Computed properties of Ti2Pd3Ag (P4mm)

Ti2Pd3Ag was modelled from Hf2Pd3Ag (P4mm) by replacing Hf by Ti.

We optimised the atoms and lattice with plane-wave r2SCAN in our DFT code, keeping the symmetry. For comparison we relaxed it with PBEsol (our DFT code).

Computing times, on virtual CPUs of a shared AMD EPYC server
Method | k-points | One run
r2SCAN (our DFT code) | 11×11×5 | 54 s on 1 CPU
PBEsol (our DFT code) | 11×11×5 | 43 s on 1 CPU
LAK (VASP) | 11×11×5 | not given
HSE06 (our DFT code) | 9×9×4 | 65 s on 4 CPUs
One run is the wall time to compute the 6-atom cell from scratch, at fixed geometry with those k-points, plus any analysis of its bands, orbitals and charges, which differs between methods.

The plasma energy is the unscreened one, from the bands' slopes on the Fermi surface, which was sampled on a fine grid of its own, and not on the k-mesh. It is not the plasmon's energy, which is shifted by transitions between bands. Among metals that have been measured, Drude fits to optical data mostly come within 10% of such values for simple and noble metals. They are up to about 40% lower for transition metals and their compounds, and lower still for strongly correlated ones. The mean over directions is a root mean square. The product ρλ of resistivity and mean free path follows from the Fermi surface alone, which was sampled on a fine grid of its own, and not on the k-mesh. It assumes one mean free path λ for all electrons, and gives neither ρ nor λ by itself. The smaller it is, the less resistivity a thin film's or wire's surfaces add. As a guide to real films it is rough: among metals that have been measured, fits to resistivity against thickness match it for some, and are larger for most, at times tenfold. The mean over directions is a harmonic one, and can be far from the value in any one direction: here the values in the basal plane and along c differ by a factor of up to 2.1.

The crystal is tetragonal (P4mm). Its primitive cell in fractional coordinates:
a, b, c = 3.297, 3.297, 8.616 Å; α, β, γ = 90°, 90°, 90°
Pd 0 0 0.326
Pd 0 0 0.6427
Pd 0.5 0.5 0.1428
Ag 0.5 0.5 0.8207
Ti 0 0 0.0039
Ti 0.5 0.5 0.4808

Property | r2SCAN | PBEsol
Formation energy (eV/atom) | −0.522 | −0.522
Volume per atom (Å³) | 15.61 | 15.27
Drude plasma energy (mean over directions), in eV | 3.89 | 3.73
Resistivity times mean free path, ρλ (mean over directions), in 10⁻¹⁶ Ω m² | 17.2 | 17.4

It has no band gap in r2SCAN. It has none in HSE06 either.

At 0 K, PBEsol finds an imaginary vibration in a supercell of 192 atoms, which may only come from too few k-points, though PBEsol in the program VASP finds no imaginary vibration at the zone centre.